Crystal record: K3Co2O4 (Cmcm)

The starting structure is that of K3Cu2O4 (Cmcm), with Cu replaced by Co.

Method
VASP relaxed the atoms and the lattice in PBE+U, with PBE PAW potentials (O, K_sv, Co), a 520 eV cutoff, Gaussian smearing of 0.05 eV, U = 3.32 eV on Co d and 5×5×2 k-points along the computed cell's own vectors. r2SCAN was run once at that geometry, with no U, from the same starting spins. The spins are collinear and spin–orbit coupling is left out, so no moment has an orbital part. An atom's moment is the part within a sphere round it, so the atoms' moments needn't add up to the cell's. In a test, such moments on V to Ni lay typically 0.2 to 0.4 μB from measured ordered moments. In a test, a search of spin orders like the one below ended with antiparallel spins for three in four known antiferromagnets, and with parallel ones for seven in eight ferromagnets.

Computing times, on virtual CPUs of a shared server
Method | k-points | Work | Runs | Total CPU time
PBE+U (VASP) | 5×5×2 | 1 cell of 18 atoms, relaxed | 16 | 11 h
r2SCAN (VASP) | 5×5×2 | 1 cell of 18 atoms, fixed geometry | 1 | 50 min
A total includes any relaxation, mostly from another method's geometry, and further runs for band edges, spin states, other properties or references, whose cells and meshes can differ.

The PBE+U formation energy is against the pure elements, each relaxed by the same method but with no U on Co. It includes the fitted corrections of Wang et al. (2021) that the Materials Project uses: −0.687 eV for each O and −1.638 eV for each Co. In a test on known compounds, such values lay typically 0.05 eV per atom from measured enthalpies, and over 0.18 in one case of ten. It doesn't show whether the crystal is stable against other compounds.

Results
Property | Method and value
Net spin moment of the 18-atom cell | PBE+U gives 6.00 μB, r2SCAN gives 6.00 μB
Formation energy | PBE+U gives −1.494 eV/atom
Volume | PBE+U gives 16.85 Å³ per atom

In PBE+U the state given has parallel spins, and a gap at the computed k-points. Its spins started with sizes of 0.6 μB on Co. The crystal was first relaxed from a start with parallel spins, and two other patterns of signs were then tried at that geometry. The first state is the one given. The nearest other had antiparallel spins that don't cancel, with a net moment of 2.00 μB for this cell, and lay 40 meV per atom of Co above it. An order that wasn't tried may lie lower. The same was done from high starting moments on Co, which ended 8 meV per atom higher, with up to 2.6 μB on Co. The relaxation kept the symmetry of the atoms and their starting spins. Any distortions of under 0.02 Å were then averaged out.

Structure
The crystal is orthorhombic (Cmcm). Its 18-atom cell in JSON:
{"lattice_angstrom": [[3.0735, -4.6169, 0.0], [3.0735, 4.6169, 0.0], [0.0, 0.0, 10.69]], "species": ["O", "O", "O", "O", "O", "O", "O", "O", "K", "K", "K", "K", "K", "K", "Co", "Co", "Co", "Co"], "fractional": [[0.2679, 0.1337, 0.1209], [0.1337, 0.2679, 0.8791], [0.2679, 0.1337, 0.3791], [0.1337, 0.2679, 0.6209], [0.7321, 0.8663, 0.8791], [0.8663, 0.7321, 0.1209], [0.7321, 0.8663, 0.6209], [0.8663, 0.7321, 0.3791], [0.6499, 0.3501, 0.9307], [0.3501, 0.6499, 0.0693], [0.6499, 0.3501, 0.5693], [0.3501, 0.6499, 0.4307], [0.2966, 0.7034, 0.75], [0.7034, 0.2966, 0.25], [0.0, 0.0, 0.0], [0.0, 0.0, 0.5], [0.9391, 0.0609, 0.75], [0.0609, 0.9391, 0.25]]}

Spin moments in μB, in the same order of atoms:
PBE+U: 0.04 0.04 0.04 0.04 0.04 0.04 0.04 0.04 0.00 0.00 0.00 0.00 0.00 0.00 1.12 1.12 1.71 1.71
r2SCAN: 0.07 0.07 0.07 0.07 0.07 0.07 0.07 0.07 0.00 0.00 0.00 0.00 0.00 0.00 1.24 1.24 1.49 1.49